Mg6Zn3CdO10 (Pm)

This crystal was derived from Mg3Zn2O5 (R-3m; itself made from MgO by substitution) by replacing 25% of the Zn by Cd in an ordered pattern.

How was it computed?
GPAW relaxed the cell in PBE, with GPAW's PBE PAW data sets, plane waves to 800 eV, Gaussian smearing of 0.02 eV. That geometry also served for the hybrid HSE06 (VASP). A copy was also relaxed with the machine-learned potential SevenNet-0.

Computing times, on virtual CPUs of a shared server
Method | k-points | One run
PBE (GPAW) | 6×4×2 | 4.3 min on 8 CPUs
HSE06 (VASP) | 4×2×1 | not given
SevenNet-0 | n/a | under 1 s on 1 CPU
One run is the wall time to compute the 20-atom cell from scratch, at fixed geometry with those k-points, plus any analysis of its bands, orbitals and charges, which differs between methods.

Where are the atoms?
The crystal is monoclinic (Pm). Its primitive cell in fractional coordinates:
a, b, c = 3.061, 5.312, 12.647 Å; α, β, γ = 98.16°, 90°, 90°
O 0 0.8854 0.6844
O 0.5 0.4106 0.6915
O 0.5 0.0012 0.4964
O 0 0.4971 0.4953
O 0 0.101 0.3032
O 0.5 0.6008 0.3032
O 0 0.7022 0.1021
O 0.5 0.1979 0.1007
O 0 0.3146 0.9151
O 0.5 0.7892 0.908
Mg 0 0.2002 0.5937
Mg 0.5 0.6972 0.5934
Mg 0 0.7999 0.3985
Mg 0.5 0.2995 0.3981
Mg 0 0.9998 0.0058
Mg 0.5 0.5026 0.0064
Cd 0.5 0.0999 0.7998
Zn 0 0.5998 0.7998
Zn 0.5 0.9008 0.2025
Zn 0 0.4002 0.202

What is known of its stability?
At 0 K, SevenNet-0 finds no imaginary vibration in a supercell of 80 atoms. Its PBE energy of mixing from Mg3Zn2O5 and Mg3Cd2O5 in the R-3m structure is +13 meV/atom.

What does the calculation predict?
Property | PBE | HSE06 | SevenNet-0
Band gap (eV) | 2.34 | 3.96 | n/a
Formation energy (eV/atom) | −2.070 | n/a | −2.123
Volume per atom (Å³) | 10.18 | n/a | 10.23
Bulk modulus (GPa) | n/a | n/a | 152

In PBE the gap is direct in this ordered cell; the valence edge is mainly O p.